Relaxed structures: GaInN2

Films of GaInN2 with (11-20) faces were cut to different thicknesses. Each has the bulk's composition, and bare surfaces. Indices refer to the conventional cell of the ordered crystal (R-3m). The in-plane lattice was held at the bulk's, and all atoms relaxed.

The (11-20) surface of GaInN2 (R-3m), 4.8 Å film, relaxed in PBE (VASP):
12
Lattice="5.5258 0.0002 0 -1.8273 5.1914 0 0 0 16.1722" pbc="T T F"
In 2.763 0 6.37
N 0.757 1.302 6.621
N 2.942 3.89 6.621
Ga -0.914 2.596 6.681
Ga 0 0 8.086
N 3.777 1.273 8.086
In 1.849 2.596 8.086
N -0.078 3.919 8.086
Ga -0.914 2.596 9.491
N 0.757 1.302 9.552
N 2.942 3.89 9.552
In 2.763 0 9.802

The (11-20) surface of GaInN2 (R-3m), 6.3 Å film, relaxed in PBE (VASP):
16
Lattice="5.5258 0.0002 0 -1.8273 5.1914 0 0 0 17.7583" pbc="T T F"
In 2.763 0 6.305
N 0.781 1.419 6.517
N 2.918 3.773 6.517
Ga -0.914 2.596 6.799
Ga 0 0 7.57
N 3.795 1.143 7.898
N -0.097 4.048 7.898
In 1.849 2.596 8.043
In 2.763 0 9.715
N 0.817 1.453 9.86
N 2.881 3.739 9.86
Ga -0.914 2.596 10.189
Ga 0 0 10.959
N 3.831 1.177 11.241
N -0.133 4.014 11.241
In 1.849 2.596 11.453

The (11-20) surface of GaInN2 (R-3m), 7.9 Å film, relaxed in PBE (VASP):
20
Lattice="5.5258 0.0002 0 -1.8273 5.1914 0 0 0 19.3445" pbc="T T F"
In 2.763 0 6.345
N 0.75 1.325 6.598
N 2.948 3.867 6.598
Ga -0.914 2.596 6.724
Ga 0 0 7.954
N 3.781 1.252 8.028
In 1.849 2.596 8.015
N -0.083 3.939 8.028
In 2.763 0 9.672
N 0.771 1.322 9.672
Ga -0.914 2.596 9.672
N 2.928 3.869 9.672
N 3.781 1.252 11.316
In 1.849 2.596 11.33
N -0.083 3.939 11.316
Ga 0 0 11.39
Ga -0.914 2.596 12.62
N 0.75 1.325 12.746
N 2.948 3.867 12.746
In 2.763 0 13

The (11-20) surface of GaInN2 (R-3m), 9.5 Å film, relaxed in PBE (VASP):
24
Lattice="5.5258 0.0002 0 -1.8273 5.1914 0 0 0 20.9306" pbc="T T F"
In 2.763 0 6.176
N 0.774 1.43 6.418
N 2.924 3.761 6.418
Ga -0.914 2.596 6.701
Ga 0 0 7.458
N 3.792 1.126 7.788
N -0.093 4.065 7.788
In 1.849 2.596 7.957
In 2.763 0 9.533
N 0.776 1.506 9.748
N 2.923 3.686 9.748
Ga -0.914 2.596 10.1
Ga 0 0 10.831
N 3.837 1.09 11.183
N -0.138 4.102 11.183
In 1.849 2.596 11.398
In 2.763 0 12.974
N 0.821 1.47 13.142
N 2.878 3.722 13.142
Ga -0.914 2.596 13.472
Ga 0 0 14.23
N 3.838 1.166 14.513
N -0.14 4.026 14.513
In 1.849 2.596 14.754
